Relaxed structures: Mg2AuAg

The outermost plane of Ag on both faces of a (110) film of Mg2AuAg was replaced by Cu, Pd or Cd. The film has 16 atoms in its cell. They relaxed, at the in-plane lattice that an earlier step gave it.

A (110) film of Mg2AuAg, about 9 Å thick, relaxed in PBEsol (VASP):
16
Lattice="6.5316 0 0 0 4.6185 0 0 0 19.9218" pbc="T T F"
Mg 1.603 0 6.444
Mg 4.928 0 6.444
Ag 3.266 2.309 6.56
Au 0 2.309 6.684
Ag 0 0 8.775
Au 3.266 0 8.792
Mg 1.649 2.309 8.837
Mg 4.883 2.309 8.837
Mg 1.617 0 11.085
Mg 4.914 0 11.085
Au 0 2.309 11.129
Ag 3.266 2.309 11.147
Au 3.266 0 13.238
Ag 0 0 13.362
Mg 1.662 2.309 13.478
Mg 4.869 2.309 13.478

A (110) film of Mg2AuAg, about 9 Å thick, relaxed in r2SCAN (our DFT code):
16
Lattice="6.5316 0 0 0 4.6185 0 0 0 19.9218" pbc="T T F"
Mg 1.602 0 6.432
Mg 4.929 0 6.432
Ag 3.266 2.309 6.492
Au 0 2.309 6.655
Ag 0 0 8.787
Au 3.266 0 8.812
Mg 1.653 2.309 8.809
Mg 4.878 2.309 8.809
Mg 1.612 0 11.113
Mg 4.919 0 11.113
Au 0 2.309 11.11
Ag 3.266 2.309 11.135
Au 3.266 0 13.267
Ag 0 0 13.43
Mg 1.664 2.309 13.49
Mg 4.868 2.309 13.49

A (110) film of Mg2AuAg, about 9 Å thick, with Cu for the outermost Ag, relaxed in PBEsol (VASP):
16
Lattice="6.5316 0 0 0 4.6185 0 0 0 20.0489" pbc="T T F"
Mg 1.637 0 6.518
Mg 4.894 0 6.518
Au 0 2.309 6.765
Cu 3.266 2.309 6.849
Ag 0 0 8.815
Au 3.266 0 8.787
Mg 1.645 2.309 8.928
Mg 4.886 2.309 8.928
Mg 1.621 0 11.121
Mg 4.911 0 11.121
Ag 3.266 2.309 11.234
Au 0 2.309 11.261
Cu 0 0 13.2
Au 3.266 0 13.284
Mg 1.628 2.309 13.531
Mg 4.903 2.309 13.531

A (110) film of Mg2AuAg, about 9 Å thick, with Cu for the outermost Ag, relaxed in r2SCAN (our DFT code):
16
Lattice="6.5316 0 0 0 4.6185 0 0 0 20.0489" pbc="T T F"
Mg 1.644 0 6.515
Mg 4.888 0 6.515
Au 0 2.309 6.731
Cu 3.266 2.309 6.805
Ag 0 0 8.837
Au 3.266 0 8.815
Mg 1.65 2.309 8.895
Mg 4.881 2.309 8.895
Mg 1.616 0 11.153
Mg 4.916 0 11.153
Au 0 2.309 11.234
Ag 3.266 2.309 11.212
Cu 0 0 13.244
Au 3.266 0 13.318
Mg 1.622 2.309 13.534
Mg 4.91 2.309 13.534

A (110) film of Mg2AuAg, about 9 Å thick, with Pd for the outermost Ag, relaxed in PBEsol (VASP):
16
Lattice="6.5316 0 0 0 4.6185 0 0 0 20.0489" pbc="T T F"
Mg 1.679 0 6.497
Mg 4.853 0 6.497
Au 0 2.309 6.758
Pd 3.266 2.309 6.829
Ag 0 0 8.791
Au 3.266 0 8.863
Mg 1.662 2.309 8.912
Mg 4.869 2.309 8.912
Mg 1.604 0 11.137
Mg 4.928 0 11.137
Au 0 2.309 11.186
Ag 3.266 2.309 11.258
Pd 0 0 13.22
Au 3.266 0 13.29
Mg 1.587 2.309 13.551
Mg 4.944 2.309 13.551

A (110) film of Mg2AuAg, about 9 Å thick, with Pd for the outermost Ag, relaxed in r2SCAN (our DFT code):
16
Lattice="6.5316 0 0 0 4.6185 0 0 0 20.0489" pbc="T T F"
Mg 1.679 0 6.483
Mg 4.852 0 6.483
Au 0 2.309 6.724
Pd 3.266 2.309 6.792
Ag 0 0 8.804
Au 3.266 0 8.884
Mg 1.667 2.309 8.886
Mg 4.865 2.309 8.886
Mg 1.599 0 11.163
Mg 4.932 0 11.163
Au 0 2.309 11.165
Ag 3.266 2.309 11.245
Pd 0 0 13.257
Au 3.266 0 13.325
Mg 1.586 2.309 13.566
Mg 4.945 2.309 13.566

A (110) film of Mg2AuAg, about 9 Å thick, with Cd for the outermost Ag, relaxed in PBEsol (VASP):
16
Lattice="6.5316 0 0 0 4.6185 0 0 0 20.0489" pbc="T T F"
Cd 3.266 2.309 6.242
Mg 1.562 0 6.479
Mg 4.969 0 6.479
Au 0 2.309 6.716
Ag 0 0 8.825
Au 3.266 0 8.858
Mg 1.662 2.309 8.887
Mg 4.87 2.309 8.887
Mg 1.604 0 11.162
Mg 4.927 0 11.162
Au 0 2.309 11.191
Ag 3.266 2.309 11.224
Au 3.266 0 13.332
Mg 1.704 2.309 13.57
Mg 4.828 2.309 13.57
Cd 0 0 13.807

A (110) film of Mg2AuAg, about 9 Å thick, with Cd for the outermost Ag, relaxed in r2SCAN (our DFT code):
16
Lattice="6.5316 0 0 0 4.6185 0 0 0 20.0489" pbc="T T F"
Cd 3.266 2.309 6.116
Mg 1.572 0 6.479
Mg 4.959 0 6.479
Au 0 2.309 6.684
Ag 0 0 8.837
Au 3.266 0 8.889
Mg 1.671 2.309 8.852
Mg 4.861 2.309 8.852
Mg 1.595 0 11.197
Mg 4.937 0 11.197
Au 0 2.309 11.16
Ag 3.266 2.309 11.212
Au 3.266 0 13.365
Mg 1.693 2.309 13.57
Mg 4.838 2.309 13.57
Cd 0 0 13.933
